Relaxed structures: ZnO

The amount of H in ZnO was varied, by putting it in place of one O atom in cells of 32, 16 and 8 atoms. In each cell the atoms and the lattice relaxed.

ZnO (Fm-3m), relaxed in PBE+U (VASP):
{"group": "Fm-3m", "cell": {"a": 4.193}, "sites": [["O", "4b", 0, 0, 0.5], ["Zn", "4a", 0, 0, 0]]}

H substituting for O in ZnO (Fm-3m), 6.25% H, relaxed in PBEsol (GPAW):
{"group": "Im-3m", "cell": {"a": 8.564}, "sites": [["H", "2a", 0, 0, 0], ["O", "6b", 0, 0, 0.5], ["O", "24h", 0, 0.2472, 0.2472], ["Zn", "8c", 0.25, 0.25, 0.25], ["Zn", "12d", 0, 0.25, 0.5], ["Zn", "12e", 0, 0, 0.2535]]}

H substituting for O in ZnO (Fm-3m), 6.25% H, relaxed in PBE+U (VASP):
{"group": "Im-3m", "cell": {"a": 8.437}, "sites": [["H", "2a", 0, 0, 0], ["O", "6b", 0, 0, 0.5], ["O", "24h", 0, 0.2471, 0.2471], ["Zn", "8c", 0.25, 0.25, 0.25], ["Zn", "12d", 0, 0.25, 0.5], ["Zn", "12e", 0, 0, 0.2558]]}

H substituting for O in ZnO (Fm-3m), 12.5% H, relaxed in PBEsol (GPAW):
{"group": "Fm-3m", "cell": {"a": 8.57}, "sites": [["H", "4b", 0, 0, 0.5], ["O", "4a", 0, 0, 0], ["O", "24d", 0, 0.25, 0.25], ["Zn", "8c", 0.25, 0.25, 0.25], ["Zn", "24e", 0, 0, 0.2489]]}

H substituting for O in ZnO (Fm-3m), 12.5% H, relaxed in PBE+U (VASP):
{"group": "Fm-3m", "cell": {"a": 8.453}, "sites": [["H", "4b", 0, 0, 0.5], ["O", "4a", 0, 0, 0], ["O", "24d", 0, 0.25, 0.25], ["Zn", "8c", 0.25, 0.25, 0.25], ["Zn", "24e", 0, 0, 0.2474]]}

H substituting for O in ZnO (Fm-3m), 25% H, spin-polarized, relaxed in PBEsol (GPAW):
{"group": "Pm-3m", "cell": {"a": 4.295}, "sites": [["H", "1b", 0.5, 0.5, 0.5], ["O", "3d", 0, 0, 0.5], ["Zn", "1a", 0, 0, 0], ["Zn", "3c", 0, 0.5, 0.5]]}

H substituting for O in ZnO (Fm-3m), 25% H, spin-polarized, relaxed in PBE+U (VASP):
{"group": "Pm-3m", "cell": {"a": 4.245}, "sites": [["H", "1b", 0.5, 0.5, 0.5], ["O", "3d", 0, 0, 0.5], ["Zn", "1a", 0, 0, 0], ["Zn", "3c", 0, 0.5, 0.5]]}
